Relaxed structures from a DFT study of Na on Cd's site in CdS (F-43m)

They can include metastable forms and reference structures, such as a clean host or a free molecule. Learned potentials proposed many of the starting structures, and made any amorphous part.

A periodic cell (Cd26NaS27, charge -1), relaxed in r2SCAN:
54
Lattice="-8.8163 0 8.8163 0 8.8163 8.8163 -8.8163 8.8163 0" pbc="T T T"
Cd -5.881 2.945 2.935
S -4.41 4.411 4.406
S -7.352 7.333 4.412
S -10.302 10.282 4.402
Cd -2.94 2.946 5.875
Cd -5.896 5.875 5.887
Cd -8.827 8.824 5.861
S -7.352 4.388 7.344
S -10.288 7.337 7.344
S -4.417 7.33 7.348
S -13.231 10.281 7.33
S -7.354 10.28 7.348
S -10.294 13.233 7.339
Cd -8.82 5.866 8.813
Cd -11.771 8.824 8.806
Cd -5.872 8.822 8.816
Cd -14.715 11.731 8.837
Cd -8.821 11.785 8.811
Cd -11.764 14.698 8.848
Na -8.817 17.585 8.816
S -10.287 4.386 10.282
S -13.221 7.332 10.28
S -7.349 7.337 10.284
S -16.113 10.303 10.332
S -10.284 10.281 10.279
S -4.409 10.279 10.297
S -13.233 13.2 10.282
S -7.344 13.229 10.289
S -10.353 16.095 10.347
Cd -11.744 5.875 11.737
Cd -17.609 11.728 11.733
Cd -14.697 8.826 11.751
Cd -8.817 8.822 11.762
Cd -11.765 11.751 11.762
Cd -14.697 14.676 11.752
Cd -8.852 14.697 11.757
Cd -11.76 17.595 11.752
S -10.284 7.331 13.218
S -13.221 10.265 13.229
S -7.336 10.279 13.224
S -16.167 13.2 13.217
S -10.281 13.197 13.232
S -13.225 16.135 13.224
Cd -11.742 8.826 14.707
Cd -8.847 11.719 14.712
Cd -14.687 11.751 14.685
Cd -17.6 14.697 14.686
Cd -11.756 14.67 14.692
Cd -14.697 17.594 14.689
S -10.319 10.305 16.13
S -16.102 16.096 16.097
S -13.216 13.197 16.167
Cd -11.735 11.72 17.602
Cd -14.692 14.696 17.595

A periodic cell (Cd26NaS27, charge +1), relaxed in r2SCAN:
54
Lattice="-8.8163 0 8.8163 0 8.8163 8.8163 -8.8163 8.8163 0" pbc="T T T"
Cd -2.866 3.03 0.173
Cd -0.169 3.024 2.856
Cd -5.851 2.944 2.966
Cd -5.707 8.561 3.108
S -4.408 4.481 4.408
S -7.442 7.366 4.372
S -10.318 10.306 4.357
Cd -3.132 8.56 5.685
Cd -2.966 2.949 5.85
Cd -5.836 6.017 5.837
Cd -8.752 14.548 5.822
Cd -8.868 8.896 5.867
Cd -5.91 11.746 5.908
Cd -8.646 3.029 5.952
S -7.311 4.667 7.312
S -10.331 7.397 7.301
S -13.274 10.305 7.313
S -10.305 13.199 7.329
S -4.367 7.367 7.442
S -7.359 10.271 7.359
S -9.564 1.787 8.071
Cd -5.958 3.024 8.646
Cd -8.817 6.059 8.815
Cd -11.765 8.897 8.764
Cd -8.818 11.78 8.815
Cd -5.828 14.549 8.753
Na -8.865 16.958 8.769
Cd -5.87 8.895 8.864
Cd -11.811 14.548 8.883
S -8.071 1.77 9.559
S -13.261 7.367 10.188
S -10.32 4.668 10.321
S -7.302 7.396 10.331
S -10.274 10.271 10.274
S -4.358 10.302 10.319
S -13.336 13.07 10.299
S -7.326 13.192 10.305
S -10.458 15.914 10.46
Cd -11.725 11.745 11.723
Cd -11.798 6.017 11.795
Cd -8.769 8.894 11.762
Cd -8.877 14.549 11.804
Cd -14.694 14.671 11.755
Cd -11.771 17.574 11.771
S -16.151 13.071 13.113
S -13.233 10.267 13.216
S -13.224 16.099 13.225
S -10.192 7.367 13.264
S -7.314 10.302 13.275
S -10.298 13.073 13.333
Cd -11.756 14.67 14.691
Cd -14.678 17.574 14.677
S -15.99 15.914 15.99
S -13.115 13.073 16.15

A periodic cell (Cd63NaS64, charge -1), relaxed in r2SCAN:
128
Lattice="-11.755 0 11.755 0 11.755 11.755 -11.755 11.755 0" pbc="T T T"
Cd -5.87 5.87 0.006
Cd -5.872 2.938 2.935
Cd -8.822 5.889 2.933
S -4.41 4.41 4.41
S -7.346 7.347 4.409
S -10.282 10.278 4.408
S -13.233 13.227 4.406
Cd -5.878 0.008 5.877
Cd -8.82 2.938 5.883
Cd -2.935 2.938 5.871
Cd -11.749 5.871 5.884
Cd -5.878 5.883 5.877
Cd -0.006 5.872 5.871
Cd -8.823 8.821 5.873
Cd -5.874 11.745 5.88
Cd -11.759 11.757 5.856
S -7.345 4.41 7.345
S -4.409 7.347 7.346
S -13.224 10.284 7.344
S -16.162 13.228 7.348
S -10.29 13.22 7.345
S -13.23 16.161 7.349
S -10.282 7.344 7.351
S -7.35 10.278 7.351
Cd -5.883 2.938 8.819
Cd -8.823 5.868 8.823
Cd -2.933 5.889 8.821
Cd -11.759 8.813 8.813
Cd -5.874 8.82 8.823
Cd -14.697 11.754 8.813
Cd -8.815 11.759 8.814
Cd -11.753 14.7 8.815
S -10.281 4.398 10.282
S -13.222 7.338 10.288
S -7.35 7.344 10.282
S -16.166 10.284 10.285
S -10.286 10.281 10.286
S -4.408 10.277 10.284
S -19.103 13.227 10.276
S -13.225 13.223 10.285
S -7.345 13.22 10.29
S -16.16 16.161 10.28
S -10.288 16.168 10.289
S -13.23 19.109 10.28
Cd -5.883 5.872 11.749
Cd -11.755 5.853 11.755
Cd -14.696 8.813 11.75
Cd -8.815 8.813 11.758
Cd -17.653 11.757 11.751
Cd -11.755 11.756 11.755
Cd -5.858 11.756 11.758
Cd -20.584 14.677 11.781
Cd -14.695 14.7 11.757
Cd -8.815 14.7 11.752
Cd -11.755 17.663 11.755
Cd -14.695 20.575 11.785
Na -11.753 23.475 11.757
S -13.227 4.397 13.229
S -16.159 7.344 13.228
S -10.287 7.338 13.223
S -19.101 10.278 13.227
S -13.224 10.281 13.224
S -7.344 10.282 13.225
S -16.165 13.22 13.22
S -10.285 13.223 13.225
S -4.407 13.226 13.234
S -19.091 16.166 13.224
S -13.221 16.168 13.221
S -7.349 16.161 13.23
S -16.182 19.078 13.227
S -10.28 19.109 13.229
S -21.992 13.26 13.271
S -13.288 21.977 13.289
Cd -14.687 5.868 14.687
Cd -17.636 8.821 14.687
Cd -11.751 8.813 14.695
Cd -20.576 11.777 14.688
Cd -14.695 11.759 14.694
Cd -8.814 11.753 14.696
Cd -23.483 14.676 14.68
Cd -17.64 14.691 14.695
Cd -11.758 14.7 14.695
Cd -20.572 17.618 14.693
Cd -14.697 17.637 14.698
Cd -17.629 20.565 14.697
Cd -11.784 20.575 14.696
Cd -14.695 23.482 14.694
S -13.228 7.344 16.16
S -16.159 10.278 16.16
S -10.285 10.282 16.166
S -19.085 13.217 16.179
S -13.22 13.22 16.165
S -7.348 13.228 16.162
S -22.041 16.165 16.173
S -16.161 16.153 16.165
S -10.28 16.161 16.16
S -19.103 19.091 16.162
S -13.225 19.078 16.184
S -16.181 22.031 16.182
Cd -14.687 8.82 17.637
Cd -20.569 14.691 17.624
Cd -14.694 14.69 17.642
Cd -17.631 17.626 17.633
Cd -20.568 20.565 17.636
Cd -14.697 20.565 17.629
Cd -11.752 11.756 17.652
S -13.225 10.277 19.103
S -16.173 13.216 19.092
S -10.276 13.226 19.103
S -19.1 16.153 19.103
S -13.222 16.164 19.094
S -22.037 19.078 19.083
S -16.16 19.09 19.105
S -19.083 22.031 19.084
Cd -14.683 11.774 20.582
Cd -17.623 14.69 20.572
Cd -11.78 14.675 20.585
Cd -20.567 17.637 20.568
Cd -14.692 17.617 20.573
Cd -23.479 20.574 20.57
Cd -17.636 20.565 20.568
Cd -20.571 23.482 20.57
S -13.267 13.258 21.998
S -16.17 16.164 22.043
S -19.081 19.078 22.039
S -21.976 21.977 21.977
Cd -14.68 14.675 23.485
Cd -20.568 20.574 23.48

A periodic cell (Cd63NaS64, charge +1), relaxed in r2SCAN:
128
Lattice="-11.755 0 11.755 0 11.755 11.755 -11.755 11.755 0" pbc="T T T"
Cd -2.872 3.04 0.189
Cd -0.184 3.034 2.865
Cd -5.863 2.933 2.966
Cd -8.791 5.864 2.964
Cd -3.037 6.039 3.037
Cd -8.583 11.411 3.172
S -4.426 4.444 4.427
S -7.354 7.405 4.401
S -10.384 10.262 4.393
S -13.255 13.231 4.361
Cd -11.771 17.54 5.804
Cd -8.79 2.933 5.893
Cd -2.964 2.935 5.863
Cd -5.877 5.941 5.878
Cd -8.835 8.856 5.874
Cd -11.81 11.802 5.877
Cd -8.867 14.676 5.886
S -7.328 4.444 7.329
S -10.31 7.395 7.306
S -13.249 10.291 7.314
S -7.346 10.314 7.347
S -16.175 13.22 7.335
S -13.245 16.145 7.331
S -4.4 7.405 7.355
S -10.309 13.21 7.353
Cd -3.185 11.413 8.571
Cd -8.718 6.038 8.719
Cd -5.892 2.935 8.79
Cd -14.674 5.849 8.835
Cd -2.962 5.867 8.794
Cd -11.767 8.855 8.796
Cd -5.873 8.856 8.836
Cd -14.706 11.755 8.803
Cd -8.838 11.769 8.838
Cd -11.777 14.702 8.82
Cd -8.794 17.569 8.794
Cd -11.68 20.4 8.765
Cd -11.568 3.04 8.884
Cd -5.889 14.677 8.866
S -10.226 4.676 10.228
S -13.255 7.397 10.255
S -7.304 7.396 10.311
S -16.195 10.291 10.261
S -10.289 10.284 10.29
S -19.149 13.231 10.255
S -13.232 13.212 10.278
S -7.352 13.21 10.31
S -16.179 16.145 10.265
S -10.284 16.144 10.284
S -13.236 19.063 10.275
S -4.389 10.264 10.384
S -12.505 1.797 11.006
Cd -8.889 3.034 11.571
Cd -14.714 8.855 11.743
Cd -17.633 11.802 11.7
Cd -14.69 14.702 11.733
Cd -17.707 17.54 11.74
Cd -8.768 20.401 11.682
Na -11.79 22.82 11.72
Cd -11.755 6.017 11.755
Cd -8.795 8.855 11.767
Cd -11.755 11.766 11.755
Cd -5.876 11.801 11.809
Cd -8.82 14.702 11.778
Cd -5.806 17.542 11.77
Cd -11.755 17.612 11.755
Cd -14.745 20.399 11.832
S -11.011 1.782 12.499
S -19.118 10.262 13.125
S -16.205 7.395 13.2
S -13.221 10.284 13.221
S -7.313 10.291 13.25
S -16.157 13.211 13.201
S -10.277 13.211 13.233
S -19.189 16.063 13.2
S -13.226 16.144 13.226
S -7.329 16.144 13.246
S -10.272 19.059 13.237
S -13.282 4.676 13.284
S -10.255 7.397 13.256
S -4.36 13.229 13.257
S -16.256 18.958 13.255
S -13.408 21.793 13.41
Cd -17.624 14.676 14.643
Cd -8.836 5.849 14.674
Cd -17.637 8.856 14.674
Cd -11.743 8.855 14.715
Cd -14.673 11.768 14.672
Cd -8.803 11.755 14.707
Cd -11.732 14.702 14.691
Cd -14.716 17.569 14.717
Cd -11.826 20.401 14.742
Cd -17.642 20.522 14.708
Cd -14.734 23.43 14.736
S -19.138 13.222 16.127
S -22.065 16.063 16.076
S -13.2 7.396 16.206
S -16.164 10.314 16.164
S -10.261 10.291 16.197
S -13.2 13.21 16.158
S -7.334 13.218 16.177
S -16.183 16.077 16.181
S -10.264 16.144 16.181
S -19.11 19.025 16.155
S -16.202 21.972 16.203
S -13.253 18.959 16.254
Cd -14.676 8.856 17.636
Cd -17.638 11.785 17.627
Cd -11.701 11.801 17.634
Cd -14.645 14.676 17.622
Cd -17.633 17.59 17.632
Cd -20.558 20.522 17.623
Cd -14.706 20.521 17.641
Cd -17.632 23.486 17.633
Cd -11.74 17.542 17.705
S -22.011 18.958 19.009
S -13.128 10.263 19.121
S -16.137 13.224 19.129
S -19.084 16.077 19.082
S -16.155 19.024 19.11
S -19.062 21.972 19.063
S -10.254 13.229 19.15
S -13.202 16.064 19.186
Cd -20.53 23.43 20.531
Cd -17.623 20.521 20.559
S -21.856 21.793 21.856
S -19.011 18.959 22.011
S -16.078 16.064 22.063

A periodic cell (Cd26NaS27, charge +1), relaxed in HSE06:
54
Lattice="-8.8163 0 8.8163 0 8.8163 8.8163 -8.8163 8.8163 0" pbc="T T T"
Cd -2.871 3.033 0.173
Cd -0.17 3.027 2.863
Cd -5.849 2.956 2.969
Cd -5.7 8.546 3.116
S -4.409 4.493 4.407
S -7.432 7.364 4.378
S -10.326 10.311 4.357
Cd -3.136 8.547 5.68
Cd -2.969 2.961 5.847
Cd -5.845 6.007 5.846
Cd -8.758 14.552 5.819
Cd -8.645 3.032 5.946
Cd -8.868 8.897 5.862
Cd -5.907 11.742 5.904
S -7.32 4.65 7.321
S -10.329 7.401 7.303
S -13.275 10.311 7.306
S -10.301 13.198 7.332
S -4.375 7.367 7.432
S -7.356 10.271 7.356
S -9.564 1.802 8.07
Cd -5.952 3.028 8.645
Cd -8.817 6.059 8.815
Cd -11.77 8.898 8.764
Cd -8.818 11.775 8.815
Cd -5.827 14.554 8.758
Na -8.857 16.949 8.776
Cd -5.865 8.897 8.865
Cd -11.814 14.552 8.876
S -8.075 1.792 9.555
S -13.255 7.365 10.199
S -10.311 4.65 10.312
S -7.304 7.4 10.329
S -10.276 10.271 10.276
S -4.356 10.308 10.326
S -13.329 13.077 10.295
S -7.329 13.193 10.302
S -10.465 15.9 10.465
Cd -11.728 11.742 11.726
Cd -11.788 6.008 11.786
Cd -8.768 8.896 11.768
Cd -8.871 14.554 11.806
Cd -14.696 14.67 11.754
Cd -11.771 17.568 11.771
S -16.155 13.078 13.12
S -13.233 10.254 13.216
S -13.224 16.093 13.225
S -10.202 7.367 13.257
S -7.307 10.308 13.277
S -10.294 13.08 13.325
Cd -11.755 14.669 14.693
Cd -14.679 17.568 14.678
S -15.985 15.9 15.983
S -13.123 13.079 16.154

A periodic cell (Cd26NaS27, charge -1), relaxed in HSE06:
54
Lattice="-8.8163 0 8.8163 0 8.8163 8.8163 -8.8163 8.8163 0" pbc="T T T"
Cd -5.881 2.945 2.935
S -4.41 4.411 4.406
S -7.352 7.333 4.412
S -10.302 10.282 4.402
Cd -2.94 2.946 5.875
Cd -5.896 5.875 5.887
Cd -8.827 8.824 5.861
S -7.352 4.388 7.344
S -10.288 7.337 7.344
S -4.417 7.33 7.348
S -13.231 10.281 7.33
S -7.354 10.28 7.348
S -10.294 13.233 7.339
Cd -8.82 5.866 8.813
Cd -11.771 8.824 8.806
Cd -5.872 8.822 8.816
Cd -14.715 11.731 8.837
Cd -8.821 11.785 8.811
Cd -11.764 14.698 8.848
Na -8.817 17.585 8.816
S -10.287 4.386 10.282
S -13.221 7.332 10.28
S -7.349 7.337 10.284
S -16.113 10.303 10.332
S -10.284 10.281 10.279
S -4.409 10.279 10.297
S -13.233 13.2 10.282
S -7.344 13.229 10.289
S -10.353 16.095 10.347
Cd -11.744 5.875 11.737
Cd -17.609 11.728 11.733
Cd -14.697 8.826 11.751
Cd -8.817 8.822 11.762
Cd -11.765 11.751 11.762
Cd -14.697 14.676 11.752
Cd -8.852 14.697 11.757
Cd -11.76 17.595 11.752
S -10.284 7.331 13.218
S -13.221 10.265 13.229
S -7.336 10.279 13.224
S -16.167 13.2 13.217
S -10.281 13.197 13.232
S -13.225 16.135 13.224
Cd -11.742 8.826 14.707
Cd -8.847 11.719 14.712
Cd -14.687 11.751 14.685
Cd -17.6 14.697 14.686
Cd -11.756 14.67 14.692
Cd -14.697 17.594 14.689
S -10.319 10.305 16.13
S -16.102 16.096 16.097
S -13.216 13.197 16.167
Cd -11.735 11.72 17.602
Cd -14.692 14.696 17.595

A periodic cell (Cd26NaS27, net moment 1 μB), relaxed in HSE06:
54
Lattice="-8.8163 0 8.8163 0 8.8163 8.8163 -8.8163 8.8163 0" pbc="T T T"
Cd -2.943 0.01 2.937
S -4.412 4.4 4.407
S -7.349 7.335 4.405
S -10.292 10.283 4.409
Cd -2.942 2.949 5.879
Cd -5.885 5.882 5.879
Cd -8.821 8.813 5.871
S -7.348 4.399 7.346
S -10.293 7.34 7.35
S -4.41 7.335 7.345
S -13.232 10.282 7.342
S -7.352 10.277 7.349
S -10.285 13.225 7.341
Cd -8.824 5.869 8.819
Cd -2.953 5.872 8.825
Cd -11.774 8.819 8.819
Cd -5.876 8.813 8.815
Cd -14.722 11.743 8.839
Cd -8.822 11.765 8.817
Na -8.802 17.554 8.805
S -10.294 4.393 10.291
S -13.231 7.328 10.284
S -7.353 7.339 10.29
S -16.128 10.302 10.319
S -10.289 10.28 10.286
S -4.413 10.283 10.288
S -13.237 13.206 10.289
S -7.345 13.225 10.282
S -10.379 16.068 10.375
Cd -14.705 8.836 11.739
Cd -17.611 11.736 11.726
Cd -11.756 5.883 11.752
Cd -8.824 8.819 11.768
Cd -11.769 11.755 11.765
Cd -5.886 11.764 11.752
Cd -14.7 14.689 11.758
Cd -8.832 14.686 11.765
S -10.286 7.328 13.228
S -13.225 10.266 13.225
S -7.345 10.282 13.228
S -16.162 13.196 13.213
S -10.291 13.206 13.236
S -13.224 16.153 13.221
Cd -11.741 8.836 14.703
Cd -5.89 8.811 14.701
Cd -14.689 11.748 14.685
Cd -8.844 11.74 14.719
Cd -17.601 14.696 14.684
Cd -11.763 14.687 14.696
S -10.318 10.298 16.13
S -16.094 16.085 16.091
S -13.215 13.195 16.161
Cd -11.73 11.734 17.607
Cd -14.688 14.694 17.598

A periodic cell (Cd26NaS27, charge +1), relaxed in DD-RSH-CAM:
54
Lattice="-8.8163 0 8.8163 0 8.8163 8.8163 -8.8163 8.8163 0" pbc="T T T"
Cd -2.868 3.029 0.173
Cd -0.17 3.023 2.86
Cd -5.848 2.956 2.969
Cd -5.719 8.565 3.097
S -4.409 4.496 4.407
S -7.431 7.367 4.377
S -10.326 10.312 4.357
Cd -3.118 8.566 5.698
Cd -2.969 2.961 5.847
Cd -5.847 6.006 5.849
Cd -8.759 14.553 5.818
Cd -8.645 3.028 5.95
Cd -8.867 8.896 5.861
Cd -5.905 11.74 5.902
S -7.323 4.648 7.323
S -10.33 7.402 7.302
S -13.275 10.311 7.306
S -10.301 13.2 7.332
S -4.373 7.37 7.431
S -7.356 10.272 7.356
S -9.561 1.791 8.074
Cd -5.956 3.024 8.645
Cd -8.817 6.06 8.815
Cd -11.771 8.896 8.764
Cd -8.818 11.774 8.815
Cd -5.825 14.555 8.759
Na -8.856 16.948 8.777
Cd -5.865 8.896 8.865
Cd -11.815 14.553 8.876
S -8.078 1.781 9.552
S -13.257 7.367 10.2
S -10.309 4.648 10.31
S -7.303 7.401 10.33
S -10.277 10.271 10.276
S -4.356 10.308 10.326
S -13.331 13.075 10.295
S -7.329 13.195 10.302
S -10.457 15.904 10.457
Cd -11.73 11.74 11.728
Cd -11.785 6.006 11.784
Cd -8.768 8.895 11.768
Cd -8.871 14.555 11.807
Cd -14.695 14.669 11.754
Cd -11.768 17.567 11.768
S -16.155 13.076 13.118
S -13.233 10.25 13.216
S -13.224 16.096 13.225
S -10.203 7.369 13.259
S -7.307 10.308 13.277
S -10.294 13.077 13.327
Cd -11.755 14.668 14.693
Cd -14.681 17.567 14.68
S -15.993 15.905 15.991
S -13.121 13.077 16.154

A periodic cell (Cd26NaS27, charge -1), relaxed in DD-RSH-CAM:
54
Lattice="-8.8163 0 8.8163 0 8.8163 8.8163 -8.8163 8.8163 0" pbc="T T T"
S -4.411 4.408 4.405
S -7.349 7.334 4.408
S -10.297 10.28 4.405
Cd -2.941 2.945 5.873
Cd -5.889 5.877 5.881
Cd -8.823 8.819 5.863
S -7.345 4.392 7.344
S -10.289 7.336 7.344
S -4.414 7.333 7.347
S -13.226 10.281 7.334
S -7.354 10.281 7.347
S -10.293 13.224 7.34
Cd -8.82 5.864 8.812
Cd -11.77 8.82 8.809
Cd -5.873 8.819 8.815
Cd -14.717 11.727 8.837
Cd -8.82 11.778 8.813
Cd -11.758 14.698 8.842
Na -8.812 17.583 8.821
S -10.288 4.392 10.287
S -13.222 7.333 10.284
S -7.349 7.334 10.284
S -16.125 10.304 10.323
S -10.286 10.28 10.279
S -4.412 10.278 10.293
S -13.232 13.2 10.281
S -7.344 13.224 10.288
S -10.345 16.099 10.341
Cd -11.75 5.876 11.744
Cd -14.705 8.829 11.743
Cd -17.61 11.727 11.731
Cd -11.755 17.602 11.748
Cd -8.818 8.82 11.76
Cd -11.766 11.752 11.761
Cd -5.882 11.76 11.751
Cd -14.694 14.675 11.755
Cd -8.846 14.698 11.751
S -10.286 7.333 13.219
S -13.221 10.262 13.228
S -7.339 10.278 13.221
S -16.167 13.2 13.217
S -10.283 13.2 13.228
S -13.225 16.139 13.224
Cd -11.742 8.825 14.708
Cd -8.841 11.724 14.712
Cd -14.687 11.752 14.683
Cd -17.607 14.698 14.691
Cd -11.759 14.673 14.689
Cd -14.701 17.602 14.695
S -10.319 10.294 16.131
S -16.107 16.098 16.105
S -13.22 13.2 16.166
Cd -11.736 11.725 17.608
Cd -14.696 14.699 17.603

A periodic cell (Cd26NaS27, net moment 1 μB), relaxed in DD-RSH-CAM:
54
Lattice="-8.8163 0 8.8163 0 8.8163 8.8163 -8.8163 8.8163 0" pbc="T T T"
Cd -5.817 5.819 0.069
Cd -5.878 2.947 2.934
Cd -2.941 5.874 2.937
Cd -5.897 8.842 2.947
Cd -8.812 11.719 2.906
Cd -8.847 5.887 2.962
S -4.41 4.402 4.409
S -7.347 7.335 4.411
S -10.3 10.273 4.407
Cd -5.83 0.104 5.826
Cd -0.073 5.82 5.813
Cd -2.938 2.945 5.874
Cd -11.749 5.868 5.888
Cd -5.885 5.878 5.877
Cd -8.82 8.816 5.866
Cd -2.95 8.84 5.897
Cd -5.878 11.743 5.875
S -7.347 4.401 7.343
S -4.416 7.333 7.344
S -7.354 10.277 7.35
S -10.289 7.34 7.351
S -13.22 10.302 7.366
S -10.302 13.223 7.36
Cd -5.91 2.947 8.848
Cd -8.821 5.865 8.815
Cd -2.968 5.888 8.841
Cd -11.756 8.818 8.816
Cd -5.873 8.817 8.814
Cd -2.909 11.716 8.807
Cd -8.819 11.758 8.813
Na -8.828 17.599 8.832
S -10.293 4.397 10.29
S -7.354 7.34 10.285
S -13.222 7.351 10.301
S -16.126 10.297 10.311
S -10.291 10.285 10.288
S -4.412 10.273 10.296
S -13.235 13.213 10.296
S -7.363 13.222 10.298
S -10.344 16.091 10.339
Cd -5.894 5.868 11.743
Cd -11.755 17.61 11.747
Cd -8.822 8.818 11.75
Cd -11.767 11.755 11.762
S -10.303 7.351 13.22
S -13.228 10.277 13.229
S -7.367 10.302 13.216
S -16.173 13.196 13.216
S -10.298 13.211 13.234
S -13.245 16.144 13.242
Cd -8.854 11.759 14.722
S -15.975 15.973 15.974
S -10.31 10.291 16.128
S -13.216 13.195 16.172
